Relaxed structures: LiSi2N3

In LiSi2N3, every Si atom was replaced by Ti or Ge. Each began in the structure of LiSi2N3, and the atoms and the lattice relaxed within its symmetry.

LiTi2N3 (Cmcm), relaxed in LDA (SIESTA):
{"group": "Cmcm", "cell": {"a": 10.22, "b": 6.163, "c": 4.088}, "sites": [["Li", "4c", 0, 0.3509, 0.25], ["N", "4c", 0, 0.3059, 0.75], ["N", "8g", 0.1803, 0.1491, 0.25], ["Ti", "8g", 0.1616, 0.1705, 0.75]]}

LiGe2N3 (Cmc21), relaxed in PBEsol (VASP):
{"group": "Cmc2_1", "cell": {"a": 9.546, "b": 5.516, "c": 5.046}, "sites": [["Ge", "8b", 0.1632, 0.1669, 0.0134], ["Li", "4a", 0, 0.3413, 0.5078], ["N", "4a", 0, 0.2998, 0.9101], ["N", "8b", 0.1865, 0.1491, 0.3828]]}

LiGe2N3 (Cmc21), relaxed in LDA (SIESTA):
{"group": "Cmc2_1", "cell": {"a": 9.504, "b": 5.489, "c": 5.04}, "sites": [["Ge", "8b", 0.1628, 0.1678, 0.0134], ["Li", "4a", 0, 0.3407, 0.5074], ["N", "4a", 0, 0.3046, 0.9052], ["N", "8b", 0.1832, 0.1523, 0.3854]]}

LiGe2N3 (Cmc21), held on the lattice of LiSi2N3, relaxed in PBEsol (VASP):
{"group": "Cmc2_1", "cell": {"a": 9.23, "b": 5.293, "c": 4.782}, "sites": [["Ge", "8b", 0.161, 0.1733, 0.9868], ["Li", "4a", 0, 0.3368, 0.4997], ["N", "4a", 0, 0.3168, 0.1033], ["N", "8b", 0.179, 0.1542, 0.6066]]}

LiGe2N3 (Cmc21), held on the lattice of LiSi2N3, relaxed in LDA (SIESTA):
{"group": "Cmc2_1", "cell": {"a": 9.165, "b": 5.252, "c": 4.75}, "sites": [["Ge", "8b", 0.1605, 0.1753, 0.9871], ["Li", "4a", 0, 0.3361, 0.4999], ["N", "4a", 0, 0.3232, 0.1083], ["N", "8b", 0.1759, 0.1563, 0.6037]]}
